Relaxed structures from a DFT study of Pd on Cu's site in Cu2O (Pn-3m)

They can include metastable forms and reference structures, such as a clean host or a free molecule. Learned potentials proposed many of the starting structures, and made any amorphous part.

A periodic cell (Cu35O18Pd, charge +1), relaxed in r2SCAN:
54
Lattice="0 -4.2466 -8.4931 -8.4931 0 4.2466 -4.2466 8.4931 0" pbc="T T T"
O -3.217 1.079 -7.473
Cu -4.242 2.217 -6.46
Cu -6.25 4.254 -6.483
Cu -4.214 -2.124 -6.416
Cu -2.161 0.041 -6.391
O -5.268 -1.057 -5.362
O -1.116 -1.037 -5.336
O -9.566 3.22 -5.279
O -5.27 3.225 -5.321
Cu -4.234 0.015 -4.281
Cu -6.328 2.156 -4.269
Pd -8.487 -4.244 -4.247
Cu -6.29 -2.061 -4.214
Cu -2.14 -2.097 -4.243
Cu -8.456 0.007 -4.24
Cu -10.723 2.237 -4.247
Cu -8.503 4.269 -4.213
Cu -4.203 4.254 -4.236
O -7.391 1.092 -3.214
O -3.212 1.091 -3.196
O -7.413 5.313 -3.174
O -7.314 -3.074 -3.087
Cu -6.352 0.011 -2.15
Cu -2.173 -0.034 -2.179
Cu -8.481 -2.07 -2.096
Cu -4.245 -2.122 -2.123
Cu -8.447 2.109 -2.116
Cu -4.283 2.136 -2.135
Cu -6.381 4.237 -2.099
Cu -10.557 4.28 -2.067
Cu -4.248 6.32 -2.15
O -5.416 7.323 -1.157
O -5.322 -1.063 -1.071
O -9.52 3.152 -1.053
O -5.339 3.156 -1.039
Cu -8.529 -0.008 -0.015
Cu -4.233 -0.019 -0.03
Cu -2.008 2.008 -0.001
Cu -10.613 2.121 -0.002
Cu -6.402 2.093 0.018
Cu -8.501 4.233 0.029
Cu -4.276 4.242 -0.013
Cu -10.596 6.345 -0.004
Cu -6.444 6.309 -0.032
O -3.169 1.032 1.034
O -7.459 1.02 1.066
O -11.618 5.283 1.088
O -7.472 5.308 1.113
Cu -10.568 4.206 2.141
Cu -6.369 4.247 2.12
Cu -6.481 -0.006 2.23
Cu -8.483 2.027 2.206
Cu -8.523 6.377 2.17
O -9.512 3.164 3.22

A periodic cell (Cu35O18Pd, charge -1), relaxed in r2SCAN:
54
Lattice="0 -4.2466 -8.4931 -8.4931 0 4.2466 -4.2466 8.4931 0" pbc="T T T"
O -3.196 1.061 -7.428
Cu -4.222 -2.137 -6.402
Cu -2.156 0 -6.367
Cu -4.242 2.192 -6.414
Cu -6.282 4.243 -6.433
O -5.269 -1.052 -5.356
O -1.111 -1.06 -5.302
O -9.565 3.198 -5.3
O -5.292 3.197 -5.279
Cu -6.311 -2.085 -4.254
Cu -8.481 -0.007 -4.257
Cu -4.244 0.024 -4.267
Cu -6.353 2.12 -4.253
Cu -8.493 4.244 -4.254
Pd -8.485 -4.242 -4.244
Cu -2.153 -2.124 -4.234
Cu -2.122 2.12 -4.248
Cu -10.689 2.193 -4.238
Cu -4.218 4.251 -4.236
O -7.409 1.048 -3.207
O -3.217 1.104 -3.187
O -7.443 5.293 -3.179
O -7.282 -3.047 -3.053
Cu -2.175 0.001 -2.155
Cu -4.253 6.334 -2.166
Cu -8.481 -2.084 -2.078
Cu -4.245 -2.123 -2.123
Cu -6.347 0.005 -2.136
Cu -8.466 2.089 -2.137
Cu -4.266 2.155 -2.11
Cu -10.556 4.244 -2.093
Cu -6.387 4.242 -2.112
O -5.443 7.303 -1.188
O -5.292 -1.044 -1.067
O -9.519 3.137 -1.061
O -5.325 3.198 -1.043
Cu -8.519 -0.005 -0.013
Cu -4.239 0.005 0.008
Cu -6.381 2.125 0.002
Cu -2.04 2.059 -0.012
Cu -8.491 4.222 0.014
Cu -4.253 4.256 0.004
Cu -6.418 6.335 0.006
Cu -10.583 6.375 -0.012
O -7.439 1.045 1.029
O -3.163 1.05 1.051
O -11.627 5.309 1.053
O -7.466 5.3 1.1
Cu -6.369 4.246 2.119
Cu -10.578 4.252 2.117
Cu -8.51 6.384 2.149
Cu -6.443 0.005 2.182
Cu -8.483 2.054 2.164
O -9.534 3.187 3.172

A periodic cell (Cu35O18Pd, atomic moments summing to 1 μB), relaxed in r2SCAN:
54
Lattice="0 -4.2466 -8.4931 -8.4931 0 4.2466 -4.2466 8.4931 0" pbc="T T T"
O -3.218 1.08 -7.463
Cu -6.263 4.257 -6.465
Cu -4.215 -2.129 -6.411
Cu -2.167 0.036 -6.388
Cu -4.245 2.213 -6.443
O -5.263 -1.052 -5.364
O -1.12 -1.04 -5.337
O -9.561 3.22 -5.28
O -5.272 3.228 -5.309
Cu -4.234 0.017 -4.278
Cu -6.329 2.154 -4.266
Pd -8.488 -4.245 -4.247
Cu -6.287 -2.072 -4.233
Cu -2.139 -2.1 -4.241
Cu -8.451 -0.001 -4.249
Cu -10.713 2.229 -4.244
Cu -8.496 4.267 -4.216
Cu -4.198 4.257 -4.236
O -7.393 1.087 -3.217
O -3.213 1.097 -3.196
O -7.411 5.311 -3.171
O -7.294 -3.059 -3.075
Cu -6.353 0.01 -2.151
Cu -2.184 -0.029 -2.172
Cu -4.258 6.313 -2.152
Cu -8.473 -2.064 -2.095
Cu -4.244 -2.123 -2.124
Cu -8.45 2.109 -2.125
Cu -4.28 2.138 -2.127
Cu -6.378 4.239 -2.098
Cu -10.545 4.275 -2.076
O -5.436 7.307 -1.17
O -5.322 -1.062 -1.075
O -9.518 3.147 -1.054
O -5.337 3.16 -1.036
Cu -8.533 -0.011 -0.016
Cu -4.239 -0.017 -0.028
Cu -2.019 2.019 -0.002
Cu -10.613 2.121 -0.003
Cu -6.402 2.095 0.015
Cu -8.5 4.232 0.026
Cu -4.282 4.249 -0.004
Cu -10.596 6.349 -0.007
Cu -6.447 6.319 -0.013
O -3.174 1.032 1.034
O -7.458 1.018 1.054
O -11.614 5.286 1.088
O -7.476 5.303 1.116
Cu -10.563 4.211 2.138
Cu -6.369 4.246 2.12
Cu -6.469 -0.007 2.215
Cu -8.483 2.03 2.191
Cu -8.522 6.381 2.166
O -9.512 3.164 3.211

A periodic cell (Cu79O40Pd, charge +1), relaxed in r2SCAN:
120
Lattice="4.2466 8.4931 8.4931 8.4931 -4.2466 8.4931 4.2466 8.4931 -8.4931" pbc="T T T"
Pd 4.247 8.493 -8.491
Cu 6.369 6.374 -4.242
Cu 4.261 8.517 -4.232
Cu 6.388 10.623 -4.233
O 5.291 5.315 -3.2
O 5.324 9.567 -3.167
Cu 6.353 4.25 -2.139
Cu 4.243 6.382 -2.133
Cu 8.491 6.365 -2.129
Cu 6.383 8.496 -2.114
Cu 8.506 10.599 -2.122
Cu 6.358 12.715 -2.135
O 3.204 3.211 -1.086
O 7.445 7.427 -1.059
O 7.42 11.652 -1.076
Cu 6.37 2.123 0.001
Cu 2.174 2.182 0.031
Cu 8.486 4.224 -0.019
Cu 4.264 4.263 -0.008
Cu 10.718 6.273 0
Cu 6.382 6.369 0.001
Cu 4.246 8.492 0
Cu 8.501 8.487 0.002
Cu 6.367 10.6 0
Cu 8.47 12.72 -0.013
O 9.563 5.279 1.032
O 9.514 13.809 1.033
O 5.331 1.066 1.083
O 5.328 5.309 1.067
O 5.308 9.543 1.069
O 9.547 9.562 1.058
O 1.163 1.165 1.16
Cu 10.719 4.253 2.025
Cu 8.495 14.96 2.041
Cu 4.269 2.134 2.138
Cu 8.493 2.122 2.136
Cu 6.39 4.248 2.126
Cu 2.135 4.27 2.136
Cu 4.249 6.365 2.117
Cu 8.52 6.35 2.106
Cu 6.377 8.485 2.125
Cu 10.6 8.503 2.123
Cu 8.48 10.614 2.124
Cu 6.361 12.716 2.139
Cu 10.589 12.767 2.101
Cu 2.179 0.045 2.182
Cu 12.747 6.418 2.154
O 3.21 -1.067 3.214
O 3.191 3.193 3.187
O 7.445 3.19 3.195
O 11.705 3.22 3.182
O 7.453 7.418 3.165
O 11.64 7.441 3.201
O 7.417 11.658 3.205
O 11.638 11.69 3.161
Cu 10.632 2.149 4.226
Cu 4.267 4.239 4.245
Cu 6.391 6.366 4.23
Cu 8.483 8.49 4.239
Cu 12.72 8.5 4.249
Cu 10.593 10.621 4.233
Cu 8.48 12.742 4.237
Cu 12.708 12.741 4.224
Cu 4.28 -0.003 4.271
Cu 8.508 -0.003 4.256
Cu 6.394 2.117 4.261
Cu 8.502 4.249 4.256
Cu 10.594 6.373 4.264
Cu 6.356 10.59 4.266
O 5.35 1.048 5.333
O 9.571 1.081 5.288
O 5.346 5.297 5.293
O 9.532 5.322 5.33
O 5.283 9.518 5.31
O 9.541 9.549 5.299
O 13.795 9.546 5.307
O 13.778 13.804 5.28
Cu 4.241 6.322 6.342
Cu 14.809 12.692 6.313
Cu 6.398 -0.031 6.392
Cu 10.626 0.022 6.354
Cu 8.507 2.123 6.368
Cu 6.386 4.235 6.37
Cu 10.609 4.253 6.368
Cu 8.466 6.389 6.39
Cu 12.737 6.372 6.376
Cu 10.596 8.491 6.367
Cu 8.493 10.617 6.358
Cu 12.718 10.604 6.357
Cu 8.494 -2.222 6.453
Cu 6.267 8.486 6.469
O 15.826 11.575 7.336
O 7.439 3.176 7.434
O 11.677 3.195 7.423
O 11.659 7.429 7.425
O 11.657 11.673 7.412
O 7.473 -1.073 7.461
O 7.423 7.462 7.463
Cu 8.517 0.018 8.505
Cu 6.37 2.122 8.492
Cu 10.619 2.137 8.492
Cu 8.485 4.25 8.491
Cu 10.604 6.369 8.492
Cu 6.269 6.465 8.494
Cu 8.501 8.516 8.514
Cu 12.722 8.475 8.502
Cu 14.812 10.558 8.464
O 9.566 1.086 9.569
O 9.541 5.311 9.551
O 13.781 9.527 9.58
Cu 8.48 2.139 10.615
Cu 10.604 4.241 10.607
Cu 8.498 6.372 10.623
Cu 12.743 6.356 10.625
Cu 10.634 8.489 10.634
O 11.662 3.17 11.66
O 11.696 7.423 11.694
Cu 10.598 2.115 12.727
Cu 12.725 4.221 12.724
Cu 10.62 6.364 12.736

A periodic cell (Cu79O40Pd, charge -1), relaxed in r2SCAN:
120
Lattice="4.2466 8.4931 8.4931 8.4931 -4.2466 8.4931 4.2466 8.4931 -8.4931" pbc="T T T"
Cu 6.369 6.361 -4.24
Cu 4.254 8.504 -4.231
Cu 6.385 10.625 -4.239
O 5.303 5.308 -3.181
O 5.321 9.566 -3.175
Cu 6.368 4.247 -2.125
Cu 2.127 4.254 -2.142
Cu 4.246 6.375 -2.122
Cu 8.491 6.38 -2.124
Cu 6.377 8.499 -2.119
Cu 8.496 10.613 -2.123
Cu 6.364 12.729 -2.129
O 3.21 3.206 -1.097
O 7.433 7.435 -1.058
O 7.429 11.67 -1.066
Pd 0.004 0.003 0.002
Cu 6.373 2.124 0
Cu 2.169 2.161 0.002
Cu 8.499 4.243 -0.003
Cu 4.26 4.254 -0.01
Cu 10.694 6.306 -0.009
Cu 6.378 6.37 0.002
Cu 4.249 8.493 -0.001
Cu 8.503 8.487 -0.002
Cu 6.374 10.611 -0.001
Cu 8.488 12.73 0
O 5.319 1.062 1.063
O 5.317 5.309 1.062
O 9.56 5.3 1.051
O 5.312 9.55 1.058
O 9.554 9.558 1.055
O 9.543 13.786 1.061
O 1.195 1.189 1.188
Cu 4.261 2.128 2.126
Cu 8.494 2.13 2.14
Cu 10.691 4.244 2.065
Cu 2.134 4.257 2.127
Cu 6.382 4.25 2.124
Cu 4.246 6.365 2.118
Cu 8.512 6.358 2.111
Cu 6.379 8.49 2.115
Cu 10.605 8.495 2.118
Cu 8.492 10.613 2.12
Cu 6.371 12.731 2.139
Cu 10.607 12.736 2.117
Cu 8.493 14.921 2.075
Cu 2.169 -0.001 2.157
Cu 12.748 6.409 2.162
O 3.212 -1.091 3.209
O 3.197 3.192 3.186
O 7.437 3.194 3.195
O 11.687 3.191 3.215
O 7.446 7.425 3.163
O 11.642 7.444 3.204
O 7.44 11.672 3.189
O 11.67 11.675 3.178
Cu 8.495 -0.005 4.249
Cu 4.264 4.244 4.242
Cu 6.39 6.373 4.234
Cu 4.242 8.48 4.229
Cu 8.484 8.489 4.24
Cu 6.372 10.606 4.236
Cu 10.611 10.613 4.239
Cu 8.495 12.744 4.242
Cu 12.729 12.74 4.237
Cu 4.261 -0.002 4.254
Cu 6.379 2.127 4.252
Cu 10.618 2.132 4.255
Cu 8.505 4.249 4.252
Cu 10.599 6.366 4.259
Cu 12.725 8.496 4.251
O 5.319 1.065 5.313
O 9.55 1.066 5.302
O 5.345 5.298 5.29
O 9.543 5.313 5.328
O 5.303 9.545 5.276
O 9.553 9.545 5.296
O 13.793 9.548 5.307
O 13.779 13.827 5.283
Cu 4.241 6.333 6.334
Cu 14.821 12.739 6.335
Cu 8.5 -2.182 6.415
Cu 6.383 0.004 6.373
Cu 8.497 2.126 6.371
Cu 6.384 4.246 6.373
Cu 10.611 4.248 6.377
Cu 8.479 6.381 6.38
Cu 12.743 6.374 6.374
Cu 6.304 8.496 6.425
Cu 10.608 8.49 6.369
Cu 8.496 10.609 6.351
Cu 12.73 10.613 6.367
O 15.799 11.556 7.31
O 7.448 -1.046 7.426
O 7.436 3.183 7.435
O 11.678 3.188 7.434
O 7.433 7.44 7.441
O 11.674 7.431 7.43
O 11.673 11.68 7.43
Cu 8.501 0.01 8.489
Cu 6.372 2.123 8.492
Cu 10.615 2.127 8.492
Cu 8.487 4.252 8.492
Cu 6.297 6.436 8.499
Cu 10.613 6.369 8.49
Cu 8.493 8.499 8.496
Cu 12.732 8.486 8.501
Cu 14.822 10.581 8.49
O 9.557 5.304 9.548
O 9.56 1.068 9.557
O 13.781 9.534 9.588
Cu 8.493 2.127 10.614
Cu 10.613 4.239 10.609
Cu 8.501 6.358 10.616
Cu 12.744 6.364 10.614
Cu 10.622 8.493 10.617
O 11.668 3.172 11.665
O 11.687 7.43 11.672
Cu 10.604 2.115 12.731
Cu 10.621 6.377 12.732

A periodic cell (Cu79O40Pd, atomic moments summing to 1 μB), relaxed in r2SCAN:
120
Lattice="4.2466 8.4931 8.4931 8.4931 -4.2466 8.4931 4.2466 8.4931 -8.4931" pbc="T T T"
Cu 6.369 6.373 -4.243
Cu 4.261 8.518 -4.232
Cu 6.389 10.625 -4.232
O 5.294 5.315 -3.198
O 5.325 9.569 -3.166
Cu 6.356 4.25 -2.14
Cu 2.133 4.267 -2.144
Cu 4.245 6.382 -2.131
Cu 8.491 6.368 -2.127
Cu 6.383 8.497 -2.114
Cu 8.504 10.602 -2.12
O 3.21 3.214 -1.095
O 7.443 7.428 -1.058
O 7.422 11.655 -1.072
Pd 0.002 0 0.002
Cu 6.371 2.124 0.001
Cu 2.184 2.174 0.018
Cu 8.488 4.227 -0.019
Cu 4.266 4.26 -0.009
Cu 10.711 6.282 0
Cu 6.382 6.369 0.001
Cu 4.247 8.493 0
Cu 8.502 8.488 0.001
Cu 6.368 10.603 0.002
Cu 8.471 12.725 -0.01
O 9.56 5.284 1.035
O 9.52 13.807 1.039
O 5.332 1.066 1.083
O 5.326 5.309 1.066
O 5.309 9.545 1.068
O 9.549 9.562 1.058
O 1.182 1.178 1.169
Cu 10.712 4.255 2.036
Cu 4.27 2.135 2.137
Cu 8.492 2.126 2.142
Cu 6.387 4.248 2.127
Cu 2.136 4.267 2.132
Cu 4.248 6.364 2.116
Cu 8.518 6.353 2.107
Cu 6.377 8.484 2.122
Cu 10.602 8.502 2.121
Cu 8.482 10.613 2.125
Cu 6.362 12.719 2.144
Cu 10.591 12.762 2.102
Cu 8.492 14.949 2.051
Cu 2.182 0.034 2.178
Cu 12.758 6.422 2.157
O 3.216 -1.071 3.217
O 3.193 3.193 3.187
O 7.441 3.193 3.2
O 11.702 3.217 3.19
O 7.451 7.418 3.165
O 11.642 7.443 3.2
O 7.422 11.659 3.203
O 11.643 11.688 3.16
Cu 10.631 2.148 4.232
Cu 4.265 4.241 4.244
Cu 6.39 6.367 4.233
Cu 4.232 8.467 4.232
Cu 8.484 8.488 4.239
Cu 10.597 10.619 4.231
Cu 8.484 12.742 4.238
Cu 12.71 12.74 4.224
Cu 4.28 -0.002 4.271
Cu 8.505 -0.002 4.255
Cu 6.391 2.12 4.264
Cu 8.503 4.253 4.257
Cu 10.597 6.373 4.262
Cu 12.722 8.499 4.25
Cu 6.358 10.592 4.261
O 5.346 1.051 5.335
O 9.567 1.081 5.289
O 5.345 5.296 5.294
O 9.535 5.324 5.33
O 5.287 9.521 5.302
O 9.546 9.547 5.295
O 13.794 9.546 5.308
O 13.774 13.809 5.279
Cu 4.231 6.318 6.339
Cu 14.808 12.704 6.319
Cu 8.498 -2.211 6.443
Cu 6.398 -0.025 6.392
Cu 8.506 2.126 6.368
Cu 6.386 4.238 6.372
Cu 10.61 4.256 6.372
Cu 8.468 6.388 6.389
Cu 12.739 6.375 6.377
Cu 10.601 8.492 6.367
Cu 14.852 8.472 6.362
Cu 8.496 10.614 6.353
Cu 12.718 10.605 6.358
Cu 6.275 8.485 6.458
O 15.808 11.562 7.329
O 7.439 3.177 7.435
O 11.678 3.194 7.424
O 11.662 7.43 7.428
O 11.657 11.675 7.413
O 7.469 -1.07 7.455
O 7.427 7.458 7.461
Cu 8.517 0.013 8.503
Cu 6.371 2.123 8.493
Cu 10.619 2.136 8.491
Cu 8.486 4.251 8.492
Cu 10.606 6.371 8.493
Cu 6.278 6.457 8.496
Cu 8.5 8.514 8.514
Cu 12.722 8.479 8.504
Cu 14.804 10.565 8.477
O 9.565 1.084 9.566
O 9.545 5.31 9.552
O 13.776 9.526 9.59
Cu 8.483 2.137 10.614
Cu 10.605 4.241 10.607
Cu 8.499 6.37 10.623
Cu 12.742 6.357 10.624
Cu 10.633 8.489 10.635
O 11.662 3.169 11.659
O 11.695 7.423 11.692
Cu 10.598 2.114 12.726
Cu 10.62 6.365 12.738

A periodic cell (Cu35O18Pd, charge +1), relaxed in HSE06:
54
Lattice="0 -4.2466 -8.4931 -8.4931 0 4.2466 -4.2466 8.4931 0" pbc="T T T"
O -3.219 1.09 -7.481
Cu -4.242 2.225 -6.47
Cu -6.26 4.246 -6.474
Cu -4.21 -2.137 -6.421
Cu -2.16 0.036 -6.407
O -5.263 -1.063 -5.367
O -1.113 -1.039 -5.346
O -9.573 3.228 -5.275
O -5.262 3.232 -5.331
Cu -2.133 -2.104 -4.252
Cu -4.239 0.016 -4.285
Cu -6.332 2.169 -4.273
Pd -8.488 -4.245 -4.247
Cu -6.298 -2.07 -4.229
Cu -8.458 0.015 -4.238
Cu -10.716 2.237 -4.248
Cu -8.491 4.273 -4.217
Cu -4.203 4.26 -4.23
O -7.392 1.101 -3.214
O -3.21 1.089 -3.2
O -7.405 5.316 -3.17
O -7.333 -3.101 -3.113
Cu -2.174 -0.029 -2.175
Cu -8.476 -2.078 -2.104
Cu -4.244 -2.122 -2.123
Cu -6.364 0.013 -2.146
Cu -8.457 2.119 -2.122
Cu -4.274 2.127 -2.128
Cu -6.369 4.235 -2.103
Cu -10.557 4.276 -2.073
Cu -4.255 6.326 -2.143
O -5.329 -1.066 -1.076
O -5.398 7.349 -1.134
O -5.339 3.147 -1.037
O -9.522 3.156 -1.05
Cu -8.529 -0.013 -0.02
Cu -4.243 -0.024 -0.029
Cu -2.015 2.01 -0.001
Cu -10.613 2.122 -0.002
Cu -6.398 2.079 0.022
Cu -8.495 4.231 0.034
Cu -4.274 4.233 -0.013
Cu -6.435 6.319 -0.019
Cu -10.601 6.353 0.004
O -3.159 1.022 1.027
O -7.469 1.016 1.08
O -11.62 5.286 1.099
O -7.472 5.313 1.116
Cu -6.368 4.247 2.121
Cu -6.471 0.002 2.224
Cu -8.489 2.023 2.219
Cu -10.572 4.21 2.158
Cu -8.523 6.386 2.172
O -9.512 3.156 3.231

A periodic cell (Cu35O18Pd, net moment 1 μB), relaxed in HSE06:
54
Lattice="0 -4.2466 -8.4931 -8.4931 0 4.2466 -4.2466 8.4931 0" pbc="T T T"
O -3.215 1.084 -7.466
Cu -4.211 -2.134 -6.413
Cu -2.16 0.031 -6.397
Cu -4.243 2.205 -6.439
Cu -6.282 4.25 -6.447
O -5.261 -1.056 -5.365
O -1.117 -1.043 -5.339
O -9.567 3.221 -5.279
O -5.27 3.228 -5.312
Cu -2.137 -2.112 -4.25
Cu -4.237 0.019 -4.279
Cu -6.335 2.158 -4.265
Pd -8.489 -4.246 -4.247
Cu -6.293 -2.072 -4.235
Cu -8.46 0.005 -4.246
Cu -10.699 2.216 -4.247
Cu -8.489 4.264 -4.224
Cu -4.202 4.261 -4.232
O -7.395 1.088 -3.215
O -3.212 1.096 -3.195
O -7.412 5.31 -3.173
O -7.307 -3.073 -3.087
Cu -2.182 -0.028 -2.172
Cu -4.262 6.318 -2.151
Cu -8.47 -2.07 -2.097
Cu -4.244 -2.122 -2.123
Cu -6.361 0.011 -2.143
Cu -8.457 2.114 -2.129
Cu -4.274 2.133 -2.122
Cu -6.371 4.236 -2.106
Cu -10.548 4.274 -2.076
O -5.424 7.321 -1.16
O -5.321 -1.06 -1.074
O -9.519 3.148 -1.055
O -5.336 3.159 -1.036
Cu -8.53 -0.014 -0.019
Cu -4.245 -0.015 -0.022
Cu -2.033 2.032 -0.001
Cu -10.612 2.122 -0.002
Cu -6.396 2.09 0.015
Cu -8.497 4.229 0.028
Cu -4.273 4.242 -0.006
Cu -6.44 6.321 -0.013
Cu -10.597 6.36 0.002
O -3.166 1.029 1.032
O -7.461 1.02 1.061
O -11.616 5.289 1.09
O -7.475 5.307 1.115
Cu -10.572 4.215 2.148
Cu -6.369 4.247 2.121
Cu -6.45 -0.001 2.198
Cu -8.487 2.042 2.189
Cu -8.523 6.384 2.164
O -9.516 3.162 3.216

A periodic cell (Cu35O18Pd, charge -1), relaxed in HSE06:
54
Lattice="0 -4.2466 -8.4931 -8.4931 0 4.2466 -4.2466 8.4931 0" pbc="T T T"
O -3.191 1.06 -7.43
Cu -4.227 -2.131 -6.392
Cu -2.147 -0.002 -6.375
Cu -4.242 2.189 -6.413
Cu -6.295 4.243 -6.421
O -5.274 -1.052 -5.35
O -1.107 -1.063 -5.307
O -9.555 3.196 -5.307
O -5.291 3.198 -5.275
Cu -8.488 -0.002 -4.258
Cu -4.244 0.025 -4.269
Cu -8.489 4.24 -4.253
Pd -8.485 -4.242 -4.244
Cu -6.317 -2.087 -4.25
Cu -2.148 -2.133 -4.241
Cu -6.356 2.127 -4.247
Cu -2.122 2.12 -4.248
Cu -10.677 2.186 -4.243
Cu -4.22 4.257 -4.233
O -7.414 1.051 -3.205
O -3.213 1.101 -3.187
O -7.441 5.292 -3.18
O -7.293 -3.057 -3.061
Cu -2.169 -0.003 -2.155
Cu -4.251 6.34 -2.157
Cu -8.482 -2.091 -2.089
Cu -4.244 -2.122 -2.123
Cu -6.356 0.003 -2.132
Cu -8.472 2.097 -2.136
Cu -4.261 2.147 -2.113
Cu -10.562 4.249 -2.092
Cu -6.377 4.244 -2.116
O -5.432 7.312 -1.18
O -5.293 -1.043 -1.065
O -9.522 3.141 -1.06
O -5.319 3.195 -1.045
Cu -8.515 -0.01 -0.016
Cu -4.242 0.009 0.007
Cu -6.377 2.118 -0.004
Cu -2.052 2.064 -0.007
Cu -8.491 4.221 0.017
Cu -4.246 4.25 0.005
Cu -6.413 6.338 0.001
Cu -10.588 6.383 -0.005
O -7.44 1.046 1.026
O -3.172 1.053 1.057
O -11.63 5.312 1.058
O -7.46 5.3 1.095
Cu -6.368 4.246 2.119
Cu -10.588 4.252 2.125
Cu -8.504 6.378 2.14
Cu -6.432 0.005 2.171
Cu -8.488 2.059 2.163
O -9.54 3.189 3.175

A periodic cell (Cu35O18Pd, charge +1), relaxed in DD-RSH-CAM:
54
Lattice="0 -4.2466 -8.4931 -8.4931 0 4.2466 -4.2466 8.4931 0" pbc="T T T"
O -3.219 1.097 -7.483
Cu -4.242 2.222 -6.47
Cu -6.266 4.246 -6.469
Cu -4.21 -2.139 -6.42
Cu -2.16 0.036 -6.408
O -5.262 -1.063 -5.368
O -1.113 -1.037 -5.341
O -9.583 3.225 -5.276
O -5.263 3.231 -5.341
Cu -2.135 -2.107 -4.252
Cu -4.239 0.02 -4.287
Cu -6.333 2.169 -4.276
Pd -8.488 -4.245 -4.247
Cu -6.298 -2.071 -4.231
Cu -8.458 0.014 -4.237
Cu -10.711 2.23 -4.25
Cu -8.492 4.271 -4.222
Cu -4.203 4.258 -4.235
O -7.391 1.1 -3.213
O -3.211 1.091 -3.2
O -7.41 5.316 -3.171
O -7.341 -3.107 -3.118
Cu -2.177 -0.029 -2.175
Cu -8.473 -2.073 -2.099
Cu -4.244 -2.122 -2.123
Cu -6.361 0.014 -2.143
Cu -8.458 2.118 -2.124
Cu -4.274 2.128 -2.126
Cu -6.372 4.234 -2.106
Cu -10.554 4.276 -2.073
Cu -4.258 6.321 -2.148
O -5.324 -1.066 -1.076
O -5.39 7.355 -1.129
O -5.341 3.148 -1.038
O -9.521 3.154 -1.049
Cu -8.529 -0.011 -0.014
Cu -4.242 -0.021 -0.025
Cu -2.02 2.018 0
Cu -10.613 2.122 -0.002
Cu -6.398 2.079 0.025
Cu -8.495 4.227 0.037
Cu -4.273 4.234 -0.013
Cu -6.435 6.319 -0.018
Cu -10.599 6.355 0.005
O -3.149 1.024 1.028
O -7.468 1.017 1.09
O -11.62 5.284 1.093
O -7.473 5.312 1.117
Cu -6.368 4.247 2.121
Cu -6.465 0.002 2.219
Cu -8.489 2.025 2.22
Cu -10.572 4.21 2.159
Cu -8.524 6.388 2.171
O -9.512 3.149 3.233

A periodic cell (Cu35O18Pd, net moment 1 μB), relaxed in DD-RSH-CAM:
54
Lattice="0 -4.2466 -8.4931 -8.4931 0 4.2466 -4.2466 8.4931 0" pbc="T T T"
O -3.213 1.094 -7.466
Cu -4.22 -2.135 -6.408
Cu -2.163 0.034 -6.393
Cu -4.246 2.195 -6.426
Cu -6.298 4.247 -6.435
O -5.267 -1.059 -5.36
O -1.111 -1.045 -5.343
O -9.563 3.211 -5.285
O -5.272 3.223 -5.311
Cu -4.237 0.02 -4.278
Cu -6.332 2.148 -4.264
Pd -8.489 -4.246 -4.247
Cu -6.303 -2.084 -4.243
Cu -2.139 -2.102 -4.245
Cu -8.455 -0.001 -4.249
Cu -10.691 2.216 -4.247
Cu -8.494 4.264 -4.225
Cu -4.196 4.255 -4.236
O -7.4 1.088 -3.208
O -3.207 1.093 -3.19
O -7.414 5.311 -3.172
O -7.318 -3.078 -3.091
Cu -6.356 0.004 -2.154
Cu -2.172 -0.019 -2.16
Cu -8.48 -2.077 -2.103
Cu -4.244 -2.122 -2.123
Cu -8.465 2.116 -2.135
Cu -4.266 2.131 -2.116
Cu -6.376 4.244 -2.096
Cu -10.558 4.265 -2.088
Cu -4.252 6.324 -2.145
O -5.413 7.325 -1.157
O -5.318 -1.062 -1.075
O -9.524 3.151 -1.06
O -5.331 3.159 -1.043
Cu -8.536 -0.009 -0.014
Cu -4.239 -0.015 -0.022
Cu -2.041 2.032 -0.001
Cu -10.612 2.122 -0.002
Cu -6.399 2.1 0.013
Cu -8.496 4.227 0.028
Cu -4.278 4.248 -0.002
Cu -6.431 6.332 -0.006
Cu -10.594 6.351 -0.003
O -3.17 1.039 1.038
O -7.459 1.025 1.06
O -11.622 5.292 1.094
O -7.469 5.309 1.11
Cu -10.569 4.213 2.144
Cu -6.368 4.247 2.121
Cu -6.434 0.001 2.186
Cu -8.486 2.052 2.177
Cu -8.514 6.384 2.16
O -9.519 3.153 3.216

A periodic cell (Cu35O18Pd, charge -1), relaxed in DD-RSH-CAM:
54
Lattice="0 -4.2466 -8.4931 -8.4931 0 4.2466 -4.2466 8.4931 0" pbc="T T T"
O -3.19 1.054 -7.428
Cu -4.231 -2.131 -6.39
Cu -2.145 -0.006 -6.376
Cu -4.242 2.184 -6.41
Cu -6.3 4.244 -6.417
O -5.277 -1.052 -5.347
O -1.104 -1.064 -5.306
O -9.548 3.193 -5.309
O -5.292 3.196 -5.271
Cu -8.488 -0.001 -4.258
Cu -4.244 0.024 -4.268
Cu -8.489 4.24 -4.254
Pd -8.486 -4.242 -4.244
Cu -6.321 -2.09 -4.25
Cu -2.146 -2.134 -4.241
Cu -6.356 2.126 -4.244
Cu -2.121 2.121 -4.248
Cu -10.674 2.183 -4.243
Cu -4.22 4.256 -4.234
O -7.414 1.051 -3.203
O -3.212 1.099 -3.186
O -7.442 5.292 -3.182
O -7.301 -3.064 -3.067
Cu -2.166 -0.002 -2.153
Cu -4.249 6.343 -2.155
Cu -8.484 -2.093 -2.091
Cu -4.244 -2.122 -2.123
Cu -6.357 -0.001 -2.132
Cu -8.475 2.098 -2.136
Cu -4.258 2.147 -2.112
Cu -10.565 4.248 -2.094
Cu -6.376 4.248 -2.116
O -5.425 7.319 -1.175
O -5.292 -1.043 -1.064
O -9.523 3.143 -1.061
O -5.319 3.195 -1.048
Cu -8.515 -0.009 -0.015
Cu -4.242 0.009 0.007
Cu -6.377 2.119 -0.006
Cu -2.056 2.067 -0.007
Cu -8.491 4.222 0.016
Cu -4.246 4.249 0.006
Cu -6.41 6.34 0.001
Cu -10.59 6.383 -0.006
O -7.439 1.049 1.022
O -3.179 1.055 1.059
O -11.633 5.313 1.058
O -7.457 5.3 1.091
Cu -6.368 4.247 2.119
Cu -10.59 4.255 2.125
Cu -8.5 6.378 2.138
Cu -6.428 0.004 2.167
Cu -8.488 2.063 2.16
O -9.542 3.195 3.174
